Relaxed structures: SrZrPd2

Films of SrZrPd2 with (110) faces were cut to different thicknesses. Each has the bulk's composition, and bare surfaces. Indices refer to the conventional cell of the ordered crystal (P4/mmm). The in-plane lattice was held at the bulk's, and all atoms relaxed.

The (110) surface of SrZrPd2 (P4/mmm), 4.8 Å film, relaxed in r2SCAN:
8
Lattice="7.4512 0 0 0 4.8662 0 0 0 15.4094" pbc="T T F"
Sr 0 2.433 6.204
Zr 3.726 2.433 6.523
Pd 2.261 0 6.783
Pd 5.19 0 6.783
Pd 2.261 2.433 8.627
Pd 5.19 2.433 8.627
Zr 3.726 0 8.887
Sr 0 0 9.206

The (110) surface of SrZrPd2 (P4/mmm), 4.8 Å film, relaxed in PBEsol:
8
Lattice="7.3731 0 0 0 4.8187 0 0 0 15.4094" pbc="T T F"
Sr 0 2.409 6.219
Zr 3.687 2.409 6.519
Pd 2.232 0 6.793
Pd 5.141 0 6.793
Pd 2.232 2.409 8.617
Pd 5.141 2.409 8.617
Zr 3.687 0 8.89
Sr 0 0 9.19

The (110) surface of SrZrPd2 (P4/mmm), 7.2 Å film, relaxed in r2SCAN:
12
Lattice="7.4512 0 0 0 4.8662 0 0 0 17.8188" pbc="T T F"
Sr 0 2.433 5.992
Zr 3.726 2.433 6.622
Pd 2.281 0 6.663
Pd 5.17 0 6.663
Sr 0 0 8.909
Zr 3.726 0 8.909
Pd 2.289 2.433 8.909
Pd 5.162 2.433 8.909
Pd 2.281 0 11.156
Pd 5.17 0 11.156
Zr 3.726 2.433 11.197
Sr 0 2.433 11.827

The (110) surface of SrZrPd2 (P4/mmm), 7.2 Å film, relaxed in PBEsol:
12
Lattice="7.3731 0 0 0 4.8187 0 0 0 17.8188" pbc="T T F"
Sr 0 2.409 6.039
Zr 3.687 2.409 6.632
Pd 2.249 0 6.682
Pd 5.124 0 6.682
Sr 0 0 8.909
Zr 3.687 0 8.909
Pd 2.256 2.409 8.909
Pd 5.117 2.409 8.909
Pd 2.249 0 11.136
Pd 5.124 0 11.136
Zr 3.687 2.409 11.187
Sr 0 2.409 11.779

The (110) surface of SrZrPd2 (P4/mmm), 9.6 Å film, relaxed in r2SCAN:
16
Lattice="7.4512 0 0 0 4.8662 0 0 0 20.2283" pbc="T T F"
Sr 0 2.433 5.957
Zr 3.726 2.433 6.563
Pd 2.287 0 6.701
Pd 5.164 0 6.701
Sr 0 0 8.812
Pd 2.284 2.433 8.792
Pd 5.167 2.433 8.792
Zr 3.726 0 8.961
Zr 3.726 2.433 11.267
Pd 2.284 0 11.436
Pd 5.167 0 11.436
Sr 0 2.433 11.416
Pd 2.287 2.433 13.527
Pd 5.164 2.433 13.527
Zr 3.726 0 13.665
Sr 0 0 14.271

The (110) surface of SrZrPd2 (P4/mmm), 9.6 Å film, relaxed in PBEsol:
16
Lattice="7.3731 0 0 0 4.8187 0 0 0 20.2283" pbc="T T F"
Sr 0 2.409 6.017
Zr 3.687 2.409 6.583
Pd 2.255 0 6.733
Pd 5.118 0 6.733
Sr 0 0 8.836
Pd 2.252 2.409 8.802
Pd 5.121 2.409 8.802
Zr 3.687 0 8.973
Zr 3.687 2.409 11.256
Pd 2.252 0 11.426
Pd 5.121 0 11.426
Sr 0 2.409 11.392
Pd 2.255 2.409 13.495
Pd 5.118 2.409 13.495
Zr 3.687 0 13.646
Sr 0 0 14.212
